Relaxed structures: SiSe

Sheets with different numbers of (010) layers were taken from layered SiSe, stacked as in the bulk. Each sheet stands free in vacuum, and its atoms and in-plane lattice relaxed.

SiSe (Cmc21), relaxed in r2SCAN+D3(BJ) (our DFT code):
{"group": "Cmc2_1", "cell": {"a": 3.503, "b": 14.031, "c": 3.962}, "sites": [["Se", "4a", 0, 0.3496, 0.9458], ["Si", "4a", 0, 0.0456, 0.502]]}

SiSe (Cmc21), relaxed in rVV10 (our DFT code):
{"group": "Cmc2_1", "cell": {"a": 3.572, "b": 13.878, "c": 4.007}, "sites": [["Se", "4a", 0, 0.3457, 0.5552], ["Si", "4a", 0, 0.0464, 0.997]]}

SiSe (Cmc21), relaxed in vdW-DF-cx (VASP):
{"group": "Cmc2_1", "cell": {"a": 3.518, "b": 13.668, "c": 3.962}, "sites": [["Se", "4a", 0, 0.3454, 0.9286], ["Si", "4a", 0, 0.0468, 0.5192]]}

SiSe (Cmc21), relaxed in r2SCAN+D4 (VASP):
{"group": "Cmc2_1", "cell": {"a": 3.503, "b": 14.116, "c": 3.965}, "sites": [["Se", "4a", 0, 0.3504, 0.5534], ["Si", "4a", 0, 0.0453, 0.9988]]}

A sheet of SiSe (Cmc21), 1 layer, unstable to distortion according to a learned potential, relaxed in r2SCAN+D3(BJ) (our DFT code):
4
Lattice="3.4944 0 0 0 3.9667 0 0 0 17.2836" pbc="T T F"
Se 1.747 2.197 6.529
Si 0 1.977 8.001
Si 0 3.96 9.282
Se 1.747 0.213 10.755

A sheet of SiSe (Cmc21), 1 layer, unstable to distortion according to a learned potential, relaxed in rVV10 (our DFT code):
4
Lattice="3.5492 0 0 0 4.0021 0 0 0 17.2836" pbc="T T F"
Se 1.775 2.222 6.498
Si 0 1.989 7.996
Si 0 3.99 9.287
Se 1.775 0.221 10.786

A sheet of SiSe (Cmc21), 1 layer, unstable to distortion according to a learned potential, relaxed in vdW-DF-cx (VASP):
4
Lattice="3.4968 0 0 0 3.9614 0 0 0 17.2836" pbc="T T F"
Se 1.748 2.256 6.526
Si 0 1.912 8.002
Si 0 3.893 9.282
Se 1.748 0.275 10.758

A sheet of SiSe (Cmc21), 1 layer, unstable to distortion according to a learned potential, relaxed in r2SCAN+D4 (VASP):
4
Lattice="3.4938 0 0 0 3.9664 0 0 0 17.2836" pbc="T T F"
Se 1.747 2.194 6.528
Si 0 1.979 8.002
Si 0 3.962 9.282
Se 1.747 0.211 10.755

A sheet of SiSe (Cmc21), 1 layer, unstable to distortion according to a learned potential, relaxed in HSE06+D3 (VASP) (doubtful):
4
Lattice="3.4843 0 0 0 3.9725 0 0 0 17.2836" pbc="T T F"
Se 1.742 2.092 6.51
Si 0 2.088 7.997
Si 0 0.102 9.287
Se 1.742 0.105 10.773

A sheet of SiSe (Cmc21), 2 layers, relaxed in r2SCAN+D3(BJ) (our DFT code):
8
Lattice="3.4991 0 0 0 3.9642 0 0 0 24.223" pbc="T T F"
Se 1.75 2.197 6.49
Si 0 1.971 7.96
Si 0 3.953 9.24
Se 1.75 0.222 10.711
Se 0 2.204 13.512
Si 1.75 1.971 14.983
Si 1.75 3.953 16.263
Se 0 0.215 17.733

A sheet of SiSe (Cmc21), 2 layers, relaxed in rVV10 (our DFT code):
8
Lattice="3.5596 0 0 0 4.0041 0 0 0 24.223" pbc="T T F"
Se 1.78 2.221 6.489
Si 0 1.987 7.984
Si 0 3.989 9.273
Se 1.78 0.229 10.773
Se 0 2.231 13.451
Si 1.78 1.987 14.95
Si 1.78 3.989 16.239
Se 0 0.219 17.734

A sheet of SiSe (Cmc21), 2 layers, relaxed in vdW-DF-cx (VASP):
8
Lattice="3.5056 0 0 0 3.9618 0 0 0 24.223" pbc="T T F"
Se 1.753 2.248 6.555
Si 0 1.911 8.03
Si 0 3.893 9.31
Se 1.753 0.285 10.788
Se 0 2.266 13.435
Si 1.753 1.912 14.913
Si 1.753 3.892 16.193
Se 0 0.267 17.668

A sheet of SiSe (Cmc21), 2 layers, relaxed in r2SCAN+D4 (VASP):
8
Lattice="3.4979 0 0 0 3.9655 0 0 0 24.223" pbc="T T F"
Se 1.749 2.194 6.453
Si 0 1.976 7.925
Si 0 3.959 9.204
Se 1.749 0.216 10.678
Se 0 2.198 13.545
Si 1.749 1.976 15.019
Si 1.749 3.959 16.298
Se 0 0.211 17.77

A sheet of SiSe (Cmc21), 2 layers, relaxed in HSE06+D3 (VASP) (doubtful):
8
Lattice="3.4853 0 0 0 3.9704 0 0 0 24.223" pbc="T T F"
Se 1.743 2.093 6.303
Si 0 2.084 7.789
Si 0 0.099 9.077
Se 1.743 0.109 10.564
Se 0 2.094 13.659
Si 1.743 2.084 15.146
Si 1.743 0.099 16.434
Se 0 0.108 17.92

A sheet of SiSe (Cmc21), 3 layers, relaxed in r2SCAN+D3(BJ) (our DFT code):
12
Lattice="3.5001 0 0 0 3.9633 0 0 0 31.1625" pbc="T T F"
Se 1.75 2.195 6.446
Si 0 1.971 7.916
Si 0 3.953 9.196
Se 1.75 0.22 10.667
Se 0 2.204 13.472
Si 1.75 1.968 14.943
Si 1.75 3.949 16.22
Se 0 0.222 17.69
Se 1.75 2.202 20.495
Si 0 1.971 21.967
Si 0 3.952 23.246
Se 1.75 0.214 24.717

A sheet of SiSe (Cmc21), 3 layers, relaxed in rVV10 (our DFT code):
12
Lattice="3.5635 0 0 0 4.005 0 0 0 31.1625" pbc="T T F"
Se 1.782 2.221 6.489
Si 0 1.986 7.983
Si 0 3.989 9.271
Se 1.782 0.23 10.769
Se 0 2.232 13.44
Si 1.782 1.983 14.938
Si 1.782 3.986 16.225
Se 0 0.23 17.722
Se 1.782 2.232 20.393
Si 0 1.987 21.892
Si 0 3.989 23.18
Se 1.782 0.219 24.674

A sheet of SiSe (Cmc21), 3 layers, relaxed in vdW-DF-cx (VASP):
12
Lattice="3.5098 0 0 0 3.9616 0 0 0 31.1625" pbc="T T F"
Se 1.755 2.249 6.606
Si 0 1.908 8.079
Si 0 3.89 9.359
Se 1.755 0.287 10.834
Se 0 2.268 13.467
Si 1.755 1.903 14.942
Si 1.755 3.884 16.221
Se 0 0.287 17.695
Se 1.755 2.267 20.328
Si 0 1.909 21.804
Si 0 3.889 23.084
Se 1.755 0.268 24.557

A sheet of SiSe (Cmc21), 3 layers, relaxed in r2SCAN+D4 (VASP):
12
Lattice="3.4996 0 0 0 3.9654 0 0 0 31.1625" pbc="T T F"
Se 1.75 2.193 6.392
Si 0 1.976 7.864
Si 0 3.959 9.143
Se 1.75 0.216 10.616
Se 0 2.199 13.469
Si 1.75 1.974 14.942
Si 1.75 3.956 16.22
Se 0 0.216 17.693
Se 1.75 2.199 20.546
Si 0 1.976 22.02
Si 0 3.959 23.299
Se 1.75 0.211 24.771

A sheet of SiSe (Cmc21), 3 layers, relaxed in HSE06+D3 (VASP) (doubtful):
12
Lattice="3.487 0 0 0 3.9713 0 0 0 31.1625" pbc="T T F"
Se 1.743 2.091 6.146
Si 0 2.09 7.631
Si 0 0.105 8.92
Se 1.743 0.105 10.406
Se 0 2.089 13.451
Si 1.743 2.085 14.938
Si 1.743 0.099 16.225
Se 0 0.103 17.711
Se 1.743 2.091 20.756
Si 0 2.09 22.242
Si 0 0.105 23.531
Se 1.743 0.105 25.017
